Relaxed structures: BaSi7P10

In BaSi7P10, one P atom in 20 (site 3 of 10) was replaced by Ge, Se or Te. All runs used one cell of 36 atoms, in which the atoms and the lattice relaxed.

Ge substituting for P (site 3 of 10) in BaSi7P10 (P1), 1 in 20, spin-polarized, relaxed in r2SCAN (VASP):
36
Lattice="-4.1131 -7.8796 -0.0128 4.9501 -2.729 7.6286 -3.391 5.077 7.6933" pbc="T T T"
P -3.13 -5.217 1.95
Si -0.041 -2.646 3.372
Ge 0.951 -0.507 3.587
Si -3.131 -4.302 4.01
P -2.093 -2.323 4.257
Si 0.012 -5.917 4.716
Si -2.122 1.902 4.786
P -5.187 -4 4.93
P 1.04 -3.92 4.883
P -2.027 -5.46 5.589
Si 1 0.412 5.781
P 0.96 -7.303 6.241
P -1.172 0.567 6.352
P -4.361 -1.243 7.016
P 1.878 -1.171 7.034
Ba -1.268 -2.724 7.622
Si 0.954 -6.27 8.313
P -4.485 -4.221 8.259
P 1.728 -4.213 8.294
Si -1.184 1.627 8.376
P -1.226 -6.068 8.92
P -3.389 1.781 8.926
Si -4.375 -0.259 8.98
Si 1.87 -0.217 9.008
P -0.291 -0.052 9.611
P -3.227 -1.709 10.33
Si 1.754 -3.683 10.423
Si -4.403 -3.648 10.373
P 2.962 -1.756 10.366
Si -1.223 -5.385 11.065
P -0.335 -3.308 11.159
Si -0.285 0.857 11.651
P -3.316 -5.044 11.867
P 0.754 -0.413 13.195
Si -0.269 -2.465 13.309
Ba -2.586 -5.523 15.2

Ge substituting for P (site 3 of 10) in BaSi7P10 (P1), 1 in 20, spin-polarized, relaxed in PBEsol (VASP):
36
Lattice="-4.0854 -7.7622 -0.0304 4.932 -2.6791 7.5463 -3.3414 5.0047 7.5934" pbc="T T T"
P -3.13 -5.215 1.937
Si -0.023 -2.556 3.331
Ge 0.881 -0.351 3.435
Si -3.1 -4.244 3.98
P -2.07 -2.264 4.248
Si 0.02 -5.814 4.662
Si -2.086 1.866 4.739
P -5.141 -3.911 4.928
P 1.037 -3.809 4.89
P -1.999 -5.365 5.592
Si 1.004 0.376 5.699
P 0.943 -7.251 6.161
P -1.171 0.485 6.289
P -4.305 -1.299 6.899
P 1.884 -1.255 6.932
Ba -1.229 -2.703 7.53
P -4.394 -4.132 8.082
P 1.795 -4.126 8.136
Si 0.974 -6.181 8.201
Si -1.151 1.603 8.275
P -1.216 -5.933 8.762
Si -4.318 -0.251 8.846
P -3.366 1.81 8.776
Si 1.878 -0.219 8.879
P -0.289 -0.098 9.507
Si -4.358 -3.563 10.217
P -3.11 -1.664 10.174
P 3.041 -1.718 10.224
Si 1.783 -3.613 10.286
Si -1.19 -5.294 10.924
P -0.323 -3.199 10.961
Si -0.256 0.867 11.528
P -3.272 -4.916 11.747
Si -0.229 -2.428 13.134
P 0.784 -0.377 13.094
Ba -2.501 -5.444 14.999

Se substituting for P (site 3 of 10) in BaSi7P10 (P1), 1 in 20, relaxed in r2SCAN (VASP):
36
Lattice="-4.0692 -7.8315 -0.0062 4.9905 -2.7671 7.6573 -3.3615 5.0436 7.6464" pbc="T T T"
P -3.114 -5.146 1.951
Si 0.006 -2.745 3.408
Se 0.982 -0.568 3.527
Si -3.081 -4.247 4.005
P -2.026 -2.266 4.269
Si 0.054 -5.919 4.749
Si -2.096 1.899 4.735
P -5.141 -3.947 4.932
P 1.096 -3.933 4.949
P -1.997 -5.453 5.579
Si 1.035 0.393 5.85
P 1.009 -7.308 6.265
P -1.155 0.522 6.281
P -4.297 -1.231 6.981
P 1.906 -1.221 7.007
Ba -1.215 -2.759 7.648
P -4.409 -4.229 8.232
Si 1.025 -6.264 8.326
P 1.809 -4.218 8.293
Si -1.119 1.555 8.326
P -1.157 -6.054 8.92
Si -4.341 -0.26 8.948
P -3.316 1.766 8.903
Si 1.89 -0.249 8.977
P -0.259 -0.095 9.594
Si -4.238 -3.729 10.331
P -3.213 -1.729 10.314
P 2.993 -1.745 10.328
Si 1.834 -3.692 10.418
Si -1.129 -5.394 11.067
P -0.256 -3.318 11.149
Si -0.218 0.787 11.648
P -3.227 -5.06 11.884
P 0.836 -0.454 13.212
Si -0.186 -2.498 13.303
Ba -2.46 -5.537 15.234

Se substituting for P (site 3 of 10) in BaSi7P10 (P1), 1 in 20, relaxed in PBEsol (VASP):
36
Lattice="-4.0351 -7.7371 -0.0045 4.9685 -2.7456 7.5851 -3.2998 4.9638 7.5289" pbc="T T T"
P -3.111 -5.133 1.929
Si 0.02 -2.709 3.383
Se 0.959 -0.507 3.446
Si -3.044 -4.203 3.976
P -2.006 -2.214 4.262
Si 0.074 -5.861 4.718
Si -2.053 1.862 4.677
P -5.083 -3.877 4.939
P 1.09 -3.859 4.981
P -1.966 -5.39 5.574
Si 1.052 0.335 5.766
P 0.991 -7.302 6.209
P -1.151 0.421 6.196
P -4.216 -1.303 6.852
P 1.911 -1.317 6.912
Ba -1.163 -2.757 7.562
P -4.327 -4.162 8.062
P 1.856 -4.162 8.129
Si 1.044 -6.207 8.23
Si -1.067 1.509 8.216
P -3.272 1.786 8.728
P -1.149 -5.951 8.776
Si -4.268 -0.27 8.799
Si 1.902 -0.267 8.858
P -0.254 -0.166 9.492
P -3.088 -1.708 10.147
Si -4.151 -3.695 10.186
P 3.054 -1.737 10.185
Si 1.86 -3.666 10.276
Si -1.083 -5.345 10.942
P -0.241 -3.248 10.958
Si -0.177 0.759 11.531
P -3.169 -4.987 11.794
Si -0.135 -2.504 13.133
P 0.873 -0.454 13.124
Ba -2.373 -5.503 15.044

Te substituting for P (site 3 of 10) in BaSi7P10 (P1), 1 in 20, relaxed in r2SCAN (VASP):
36
Lattice="-4.0866 -7.8747 -0.0126 5.012 -2.7764 7.6864 -3.3718 5.0754 7.6785" pbc="T T T"
P -3.124 -5.165 1.943
Si -0.04 -2.824 3.401
Te 0.909 -0.445 3.463
Si -3.1 -4.295 4.021
P -2.059 -2.31 4.267
Si 0.07 -5.973 4.766
Si -2.111 1.903 4.77
P -5.156 -3.993 4.943
P 1.092 -3.972 4.943
P -1.972 -5.456 5.612
Si 1.045 0.453 5.951
P 1.022 -7.344 6.296
P -1.161 0.546 6.34
P -4.328 -1.252 7
P 1.906 -1.199 7.067
Ba -1.188 -2.751 7.66
P -4.42 -4.256 8.248
P 1.815 -4.227 8.325
Si 1.041 -6.283 8.357
Si -1.135 1.576 8.387
P -3.348 1.753 8.916
P -1.145 -6.076 8.958
Si -4.356 -0.282 8.967
Si 1.897 -0.224 9.035
P -0.258 -0.075 9.643
Si -4.168 -3.753 10.347
P -3.185 -1.721 10.341
P 2.971 -1.739 10.383
Si 1.836 -3.709 10.455
Si -1.106 -5.434 11.112
P -0.253 -3.345 11.197
Si -0.211 0.795 11.696
P -3.208 -5.101 11.916
P 0.835 -0.457 13.265
Si -0.182 -2.511 13.354
Ba -2.485 -5.533 15.241

Te substituting for P (site 3 of 10) in BaSi7P10 (P1), 1 in 20, relaxed in PBEsol (VASP):
36
Lattice="-4.0471 -7.772 -0.0116 4.9802 -2.7497 7.6012 -3.3324 5.0048 7.5737" pbc="T T T"
P -3.117 -5.139 1.924
Si -0.035 -2.791 3.382
Te 0.905 -0.404 3.385
Si -3.072 -4.234 3.995
P -2.044 -2.245 4.273
Si 0.079 -5.905 4.724
Si -2.087 1.876 4.72
P -5.106 -3.91 4.962
P 1.088 -3.898 4.974
P -1.944 -5.366 5.608
Si 1.042 0.419 5.882
P 0.999 -7.332 6.229
P -1.174 0.458 6.26
P -4.264 -1.31 6.883
P 1.902 -1.28 6.96
Ba -1.158 -2.738 7.575
P -4.343 -4.18 8.059
Si 1.051 -6.212 8.245
P 1.846 -4.154 8.16
Si -1.113 1.547 8.273
P -1.144 -5.966 8.81
Si -4.302 -0.28 8.833
P -3.331 1.782 8.765
Si 1.888 -0.236 8.908
P -0.271 -0.131 9.529
Si -4.093 -3.71 10.185
P -3.079 -1.688 10.183
P 3.017 -1.717 10.237
Si 1.849 -3.67 10.312
Si -1.075 -5.372 10.982
P -0.255 -3.262 11.006
Si -0.2 0.783 11.571
P -3.166 -5.009 11.813
Si -0.159 -2.502 13.183
P 0.842 -0.442 13.168
Ba -2.426 -5.488 15.057
